Relaxed structures: BaSrMgTeO6

The amount of N in BaSrMgTeO6 was varied, by putting it in place of one O atom in cells of 20 and 10 atoms. In each cell the atoms and the lattice relaxed.

N substituting for O in BaSrMgTeO6 (F-43m), 8.33% N, spin-polarized, relaxed in PBEsol (VASP):
20
Lattice="-0.0051 4.0015 -4.0435 -0.0051 4.0015 4.0435 8.045 -0.0103 0" pbc="T T T"
Mg -0.005 4.002 -4.038
Te 4.017 3.996 -4.022
O 4.017 3.996 -2.092
Ba 1.985 2.004 -2.026
Ba 6.05 5.989 -2.026
O -0.005 4.002 -1.948
O 4.159 1.937 -0.026
O 7.906 2.058 -0.039
O 1.922 3.869 0.011
Te -0.005 4.002 -0.01
Mg 4.017 3.996 -0.039
O 6.112 4.124 0.011
O 0.129 5.934 -0.039
O 3.875 6.056 -0.026
O 2.075 0.149 0.09
O 5.959 7.844 0.09
O -0.005 4.002 1.937
Sr 1.996 2.008 2.011
Sr 6.039 5.985 2.011
N 4.017 3.996 2.085

N substituting for O in BaSrMgTeO6 (F-43m), 16.7% N, spin-polarized, relaxed in PBEsol (VASP):
10
Lattice="0.003 4.0227 4.054 4.0227 0.003 4.054 4.0256 4.0256 0" pbc="T T T"
Sr 2.013 2.013 1.992
N 4.026 4.026 2.086
O 4.03 2.078 4.077
O 2.078 4.03 4.077
Te 4.026 4.026 4.064
O 5.974 4.021 4.077
O 4.021 5.974 4.077
O 4.026 4.026 6.002
Ba 6.038 6.038 6.07
Mg 4.026 4.026 8.071
